CaRhPtO6 (P312)

CaRhPtO6 was derived from BaIrPtO6 (P312) by replacing Ba by Ca, then replacing Ir by Rh.

r2SCAN: meta-GGA DFT (our DFT code), gave the structure
PBEsol: plane-wave DFT (our DFT code), relaxed for itself
PBEsol+SOC: plane-wave DFT (VASP), at the r2SCAN geometry
PET-OMat-S: machine-learned potential, relaxed for itself

Computing times, on virtual CPUs of a shared AMD EPYC server
Method | k-points | One run
r2SCAN (our DFT code) | 7×7×7 | 78 s on 1 CPU
PBEsol (our DFT code) | 7×7×7 | 68 s on 1 CPU
PBEsol+SOC (VASP) | 7×7×7 | not given
r2SCAN+rVV10 (our DFT code) | 7×7×7 | 46 s on 1 CPU
SCAN+rVV10 (VASP) | 7×7×7 | not given
HSE06 (our DFT code) | 7×7×7 | 59 s on 8 CPUs
PET-OMat-S | n/a | under 1 s on 1 CPU
One run is the wall time to compute the 9-atom cell from scratch, at fixed geometry with those k-points, plus any analysis of its bands, orbitals and charges, which differs between methods.

r2SCAN tends to overstate a metal's moments. r2SCAN often misses the gap of magnetic compounds like this one. The density of states is a broadened average over interpolated bands, and can be 20% or more from the value at the Fermi level itself. Bulk CaRhPtO6 was computed with parallel spins. At its relaxed geometry under PBEsol, the lower of two antiparallel starts ends about 30 meV per magnetic atom higher, and no other order was tried.

Trigonal, P312 (No. 149), with a = 5.180 Å, c = 4.946 Å
O 6l (0.6359, 0.0039, 0.286)
Ca 1a (0, 0, 0)
Rh 1f (2/3, 1/3, 1/2)
Pt 1d (1/3, 2/3, 1/2)

Property | r2SCAN | PBEsol | PBEsol+SOC | PET-OMat-S
Formation energy (eV/atom) | −1.238 | −1.170 | n/a | n/a
Spin moment per atom (μB) | 0.33 | 0.31 | 0.28 | n/a
Volume per atom (Å³) | 12.77 | 12.63 | n/a | 13.19
Bulk modulus (GPa) | n/a | 105 | n/a | 92
Density of states at E_F (states/eV per atom) | 0.21 | 0.46 | 0.50 | n/a
Shear modulus (GPa) | n/a | 44 | n/a | 40
Debye temperature from elasticity (K) | n/a | 377 | n/a | 360

It has no band gap in r2SCAN, and the states at the Fermi level are mainly O p and Rh d.

At 0 K, r2SCAN finds no imaginary vibration at the zone centre, though the hybrid HSE06 in our DFT code finds it unstable, with imaginary vibration at the zone centre (down to 158i cm⁻¹).